Crystal record: Rb2EuTl7 (Cmcm)

The starting structure is that of K2SrIn7 (Cmcm), with Sr replaced by Eu, In replaced by Tl, and K replaced by Rb.

VASP relaxed the atoms and the lattice in PBE+U, with PBE PAW potentials (Rb_sv, Eu, Tl_d), a 520 eV cutoff, Gaussian smearing of 0.1 eV, U = 6 eV on Eu f and 5×5×1 k-points along the computed cell's own vectors. The spins are collinear and spin–orbit coupling is left out, so no moment has an orbital part. An atom's moment is the part within a sphere round it, so the atoms' moments needn't add up to the cell's. In a test, a search of spin orders like the one below ended with antiparallel spins for three in four known antiferromagnets, and with parallel ones for seven in eight ferromagnets.

Computing times, on virtual CPUs of a shared server
Method | k-points | Work | Runs | Total CPU time
PBE+U (VASP) | 5×5×1 | 1 cell of 20 atoms, relaxed | 7 | 19 h
A total includes any relaxation, mostly from another method's geometry, and further runs for band edges, spin states, other properties or references, whose cells and meshes can differ.

The PBE+U formation energy is against the pure elements, each relaxed by the same method, and has no fitted corrections. In a test on known compounds, such values lay typically 0.05 eV per atom from measured enthalpies, and over 0.18 in one case of ten. It doesn't show whether the crystal is stable against other compounds.

The crystal is orthorhombic (Cmcm). Its 20-atom cell in extended XYZ format, in Å:
20
Lattice="2.663 -6.3549 0 2.663 6.3549 0 0 0 21.3993" pbc="T T T"
Rb 2.663 -4.436 9.572
Rb 2.663 4.436 20.271
Rb 2.663 4.436 11.828
Rb 2.663 -4.436 1.128
Eu 2.663 2.056 16.049
Eu 2.663 -2.056 5.35
Tl 2.663 4.717 7.747
Tl 2.663 -4.717 18.446
Tl 2.663 -4.717 13.652
Tl 2.663 4.717 2.953
Tl 2.663 -0.707 9.101
Tl 2.663 0.707 19.8
Tl 2.663 0.707 12.299
Tl 2.663 -0.707 1.599
Tl 2.663 5.799 16.049
Tl 2.663 -5.799 5.35
Tl 2.663 1.63 6.943
Tl 2.663 -1.63 17.642
Tl 2.663 -1.63 14.457
Tl 2.663 1.63 3.757

Spin moments in μB, in the same order of atoms:
PBE+U: 0.00 0.00 0.00 0.00 6.77 6.77 0.00 0.00 0.00 0.00 0.00 0.00 0.00 0.00 0.00 0.00 0.00 0.00 0.00 0.00

Property | Method and value
Net spin moment of the 20-atom cell | PBE+U gives 14.27 μB
Formation energy | PBE+U gives −0.155 eV/atom
Volume | PBE+U gives 36.21 Å³ per atom

In PBE+U the state given has parallel spins, and no gap or one of under 0.1 eV. Its spins started with sizes of 7 μB on Eu. The crystal was first relaxed from a start with parallel spins, and one other pattern of signs was then tried at that geometry. The first state is the one given. The other had antiparallel spins that cancel, and lay within 1 meV per atom of Eu of it, above or below. So small a difference leaves the true order open. The relaxation kept the symmetry of the atoms and their starting spins. Any distortions of under 0.02 Å were then averaged out.